Relaxed structures: WC

In WC, every C atom was replaced by N, Si or Ge. Each began in the structure of WC, and the atoms and the lattice relaxed within its symmetry.

WGe (P-6m2), relaxed in PBE (VASP):
{"group": "P-6m2", "cell": {"a": 3.214, "c": 3.61}, "sites": [["Ge", "1f", "2/3", "1/3", 0.5], ["W", "1a", 0, 0, 0]]}
